Relaxed structures: TaW5Mo

The amount of V in TaW5Mo was varied, by putting it in place of one W atom (site 1 of 5) in cells of 28, 14 and 7 atoms. In each cell the atoms and the lattice relaxed.

TaW5Mo (Fmm2), relaxed in r2SCAN+SOC:
{"group": "Fmm2", "cell": {"a": 3.179, "b": 4.513, "c": 31.464}, "sites": [["Mo", "4a", 0, 0, 0.8574], ["Ta", "4a", 0, 0, 0.1429], ["W", "4a", 0, 0, 0.2868], ["W", "4a", 0, 0, 0.4281], ["W", "4a", 0, 0, 0.5695], ["W", "4a", 0, 0, 0.7164], ["W", "4a", 0, 0, 0.9989]]}

TaW5Mo (Fmm2), relaxed in HSEsol:
{"group": "Fmm2", "cell": {"a": 3.151, "b": 4.477, "c": 31.219}, "sites": [["Mo", "4a", 0, 0, 0.8574], ["Ta", "4a", 0, 0, 0.1429], ["W", "4a", 0, 0, 0.2872], ["W", "4a", 0, 0, 0.4279], ["W", "4a", 0, 0, 0.5692], ["W", "4a", 0, 0, 0.7166], ["W", "4a", 0, 0, 0.9987]]}

V substituting for W (site 1 of 5) in TaW5Mo (Fmm2), 5% V, relaxed in r2SCAN:
28
Lattice="-3.1703 4.5054 0.0005 -3.1703 -4.5054 -0.0005 0 2.2545 15.6956" pbc="T T T"
W -3.17 0 0.04
W -4.755 2.252 0.041
W -1.585 2.252 0.041
V -3.17 4.505 0.042
W -3.17 -2.259 2.241
W -4.766 0 2.236
W -1.575 0 2.236
W -3.17 2.259 2.241
Mo -3.17 0.001 4.455
Mo -4.755 2.254 4.465
Mo -1.585 2.254 4.465
Mo -3.17 4.506 4.465
W -3.17 -2.25 6.681
W -4.755 0.001 6.682
W -1.585 0.001 6.682
W -3.17 2.252 6.682
W -3.17 0.002 8.902
W -4.755 2.254 8.903
W -1.585 2.254 8.903
W -3.17 4.507 8.901
Ta -3.17 -2.252 11.22
Ta -4.755 0.001 11.22
Ta -1.585 0.001 11.22
Ta -3.17 2.254 11.227
W -3.17 -0.006 13.536
W -4.767 2.254 13.543
W -1.573 2.254 13.543
W -3.17 4.513 13.537

V substituting for W (site 1 of 5) in TaW5Mo (Fmm2), 5% V, relaxed in PBEsol:
28
Lattice="-3.1564 4.4804 -0.001 -3.1564 -4.4804 0.001 0 2.2365 15.6072" pbc="T T T"
W -3.156 -0.001 0.039
W -4.735 2.239 0.04
W -1.578 2.239 0.04
V -3.156 4.479 0.041
W -3.156 -2.247 2.231
W -4.746 -0.001 2.225
W -1.567 -0.001 2.225
W -3.156 2.245 2.23
Mo -3.156 0 4.43
Mo -4.735 2.24 4.439
Mo -1.578 2.24 4.439
Mo -3.156 4.48 4.438
W -3.156 -2.24 6.643
W -4.734 0 6.642
W -1.579 0 6.642
W -3.156 2.239 6.642
W -3.156 -0.001 8.855
W -4.734 2.239 8.855
W -1.578 2.239 8.855
W -3.156 4.479 8.852
Ta -3.156 -2.243 11.158
Ta -4.734 -0.003 11.157
Ta -1.578 -0.003 11.157
Ta -3.156 2.238 11.164
W -3.156 -0.011 13.458
W -4.747 2.236 13.465
W -1.566 2.236 13.465
W -3.156 4.482 13.457

V substituting for W (site 1 of 5) in TaW5Mo (Fmm2), 5% V, relaxed in r2SCAN+SOC:
28
Lattice="-3.1699 4.5088 0.0006 -3.1699 -4.5088 -0.0006 0 2.2563 15.6967" pbc="T T T"
W -3.17 0 0.039
W -4.755 2.254 0.04
W -1.585 2.254 0.04
V -3.17 4.509 0.042
W -3.17 -2.259 2.242
W -4.766 0 2.236
W -1.574 0 2.236
W -3.17 2.259 2.242
Mo -3.17 0.001 4.455
Mo -4.755 2.255 4.465
Mo -1.585 2.255 4.465
Mo -3.17 4.509 4.465
W -3.17 -2.252 6.682
W -4.755 0.001 6.683
W -1.585 0.001 6.683
W -3.17 2.254 6.683
W -3.17 0.002 8.904
W -4.755 2.256 8.905
W -1.585 2.256 8.905
W -3.17 4.51 8.903
Ta -3.17 -2.253 11.221
Ta -4.755 0.001 11.221
Ta -1.585 0.001 11.221
Ta -3.17 2.256 11.228
W -3.17 -0.004 13.535
W -4.767 2.256 13.543
W -1.573 2.256 13.543
W -3.17 4.515 13.536

V substituting for W (site 1 of 5) in TaW5Mo (Fmm2), 5% V, relaxed in HSE06:
28
Lattice="-3.1626 4.4993 0.0009 -3.1626 -4.4993 -0.0009 0 2.2528 15.6627" pbc="T T T"
W -3.163 0.001 0.046
W -4.744 2.251 0.045
W -1.581 2.251 0.045
V -3.163 4.5 0.047
W -3.163 -2.255 2.244
W -4.757 0 2.236
W -1.568 0 2.236
W -3.163 2.255 2.245
Mo -3.163 0.001 4.445
Mo -4.744 2.25 4.454
Mo -1.581 2.25 4.454
Mo -3.163 4.5 4.455
W -3.163 -2.247 6.659
W -4.744 0 6.658
W -1.582 0 6.658
W -3.163 2.248 6.66
W -3.163 0.002 8.876
W -4.744 2.251 8.877
W -1.582 2.251 8.877
W -3.163 4.501 8.875
Ta -3.163 -2.247 11.196
Ta -4.744 0.002 11.196
Ta -1.582 0.002 11.196
Ta -3.163 2.252 11.202
W -3.163 -0.001 13.512
W -4.758 2.253 13.523
W -1.567 2.253 13.523
W -3.163 4.507 13.513

V substituting for W (site 1 of 5) in TaW5Mo (Fmm2), 5% V, relaxed in HSEsol:
28
Lattice="-3.1436 4.4707 0.001 -3.1436 -4.4707 -0.001 0 2.2388 15.5747" pbc="T T T"
W -3.144 0.001 0.044
W -4.715 2.236 0.044
W -1.572 2.236 0.044
V -3.144 4.471 0.046
W -3.144 -2.24 2.23
W -4.728 0 2.222
W -1.559 0 2.222
W -3.144 2.241 2.231
Mo -3.144 0.001 4.42
Mo -4.715 2.236 4.429
Mo -1.572 2.236 4.429
Mo -3.144 4.472 4.43
W -3.144 -2.233 6.622
W -4.715 0.001 6.622
W -1.572 0.001 6.622
W -3.144 2.234 6.623
W -3.144 0.002 8.829
W -4.715 2.237 8.83
W -1.572 2.237 8.83
W -3.144 4.472 8.827
Ta -3.144 -2.233 11.133
Ta -4.715 0.003 11.133
Ta -1.572 0.003 11.133
Ta -3.144 2.238 11.14
W -3.144 -0.002 13.435
W -4.73 2.239 13.446
W -1.557 2.239 13.446
W -3.144 4.479 13.436

V substituting for W (site 1 of 5) in TaW5Mo (Fmm2), 10% V, relaxed in r2SCAN:
14
Lattice="-3.1621 0 0 0 -4.4998 0 0 -2.2499 15.6595" pbc="T T T"
V 0 -4.5 0.041
W -1.581 -2.25 0.04
W -1.581 -4.5 2.207
W 0 -2.25 2.215
Mo 0 -4.5 4.432
Mo -1.581 -2.25 4.442
W -1.581 -4.5 6.664
W 0 -2.25 6.664
W 0 -4.5 8.886
W -1.581 -2.25 8.89
Ta -1.581 -4.5 11.206
Ta 0 -2.25 11.214
W 0 -4.5 13.522
W -1.581 -2.25 13.536

V substituting for W (site 1 of 5) in TaW5Mo (Fmm2), 10% V, relaxed in PBEsol:
14
Lattice="-3.1452 0 0 0 -4.4749 0 0 -2.2374 15.5847" pbc="T T T"
V 0 -4.475 0.041
W -1.573 -2.237 0.041
W -1.573 -4.475 2.195
W 0 -2.237 2.206
Mo 0 -4.475 4.411
Mo -1.573 -2.237 4.421
W -1.573 -4.475 6.63
W 0 -2.237 6.63
W 0 -4.475 8.846
W -1.573 -2.237 8.849
Ta -1.573 -4.475 11.152
Ta 0 -2.237 11.16
W 0 -4.475 13.455
W -1.573 -2.237 13.472

V substituting for W (site 1 of 5) in TaW5Mo (Fmm2), 10% V, relaxed in r2SCAN+SOC:
14
Lattice="-3.1634 0 0 0 -4.5001 0 0 -2.25 15.6613" pbc="T T T"
V 0 -4.5 0.04
W -1.582 -2.25 0.039
W -1.582 -4.5 2.207
W 0 -2.25 2.218
Mo 0 -4.5 4.432
Mo -1.582 -2.25 4.443
W -1.582 -4.5 6.665
W 0 -2.25 6.664
W 0 -4.5 8.888
W -1.582 -2.25 8.891
Ta -1.582 -4.5 11.207
Ta 0 -2.25 11.215
W 0 -4.5 13.521
W -1.582 -2.25 13.537

V substituting for W (site 1 of 5) in TaW5Mo (Fmm2), 10% V, relaxed in HSE06:
14
Lattice="-3.1556 0 0 0 -4.4932 0 0 -2.2466 15.6167" pbc="T T T"
V 0 -4.493 0.045
W -1.578 -2.247 0.044
W -1.578 -4.493 2.201
W 0 -2.247 2.217
Mo 0 -4.493 4.418
Mo -1.578 -2.247 4.428
W -1.578 -4.493 6.636
W 0 -2.247 6.637
W 0 -4.493 8.854
W -1.578 -2.247 8.858
Ta -1.578 -4.493 11.176
Ta 0 -2.247 11.184
W 0 -4.493 13.489
W -1.578 -2.247 13.512

V substituting for W (site 1 of 5) in TaW5Mo (Fmm2), 10% V, relaxed in HSEsol:
14
Lattice="-3.1361 0 0 0 -4.4657 0 0 -2.2328 15.5241" pbc="T T T"
V 0 -4.466 0.044
W -1.568 -2.233 0.043
W -1.568 -4.466 2.185
W 0 -2.233 2.202
Mo 0 -4.466 4.392
Mo -1.568 -2.233 4.401
W -1.568 -4.466 6.597
W 0 -2.233 6.599
W 0 -4.466 8.805
W -1.568 -2.233 8.808
Ta -1.568 -4.466 11.111
Ta 0 -2.233 11.118
W 0 -4.466 13.408
W -1.568 -2.233 13.431

V substituting for W (site 1 of 5) in TaW5Mo (Fmm2), 20% V, relaxed in r2SCAN:
7
Lattice="1.5776 2.2535 0 -1.5776 2.2535 0 -1.5776 0 15.5024" pbc="T T T"
V -1.578 2.253 0.04
W 0 2.253 2.14
Mo -1.578 2.253 4.357
W 0 2.253 6.583
W -1.578 2.253 8.807
Ta 0 2.253 11.131
W -1.578 2.253 13.449

V substituting for W (site 1 of 5) in TaW5Mo (Fmm2), 20% V, relaxed in PBEsol:
7
Lattice="1.5695 2.2386 0 -1.5695 2.2386 0 -1.5695 0 15.4316" pbc="T T T"
V -1.569 2.239 0.042
W 0 2.239 2.13
Mo -1.569 2.239 4.336
W 0 2.239 6.552
W -1.569 2.239 8.769
Ta 0 2.239 11.08
W -1.569 2.239 13.386

V substituting for W (site 1 of 5) in TaW5Mo (Fmm2), 20% V, relaxed in r2SCAN+SOC:
7
Lattice="1.5773 2.2544 0 -1.5773 2.2544 0 -1.5773 0 15.5059" pbc="T T T"
V -1.577 2.254 0.041
W 0 2.254 2.141
Mo -1.577 2.254 4.357
W 0 2.254 6.584
W -1.577 2.254 8.81
Ta 0 2.254 11.134
W -1.577 2.254 13.45

V substituting for W (site 1 of 5) in TaW5Mo (Fmm2), 20% V, relaxed in HSE06:
7
Lattice="1.5719 2.2569 0 -1.5719 2.2569 0 -1.5719 0 15.4181" pbc="T T T"
V -1.572 2.257 0.044
W 0 2.257 2.123
Mo -1.572 2.257 4.33
W 0 2.257 6.535
W -1.572 2.257 8.753
Ta 0 2.257 11.076
W -1.572 2.257 13.395

V substituting for W (site 1 of 5) in TaW5Mo (Fmm2), 20% V, relaxed in HSEsol:
7
Lattice="1.5628 2.2422 0 -1.5628 2.2422 0 -1.5628 0 15.3235" pbc="T T T"
V -1.563 2.242 0.043
W 0 2.242 2.106
Mo -1.563 2.242 4.301
W 0 2.242 6.495
W -1.563 2.242 8.701
Ta 0 2.242 11.01
W -1.563 2.242 13.314
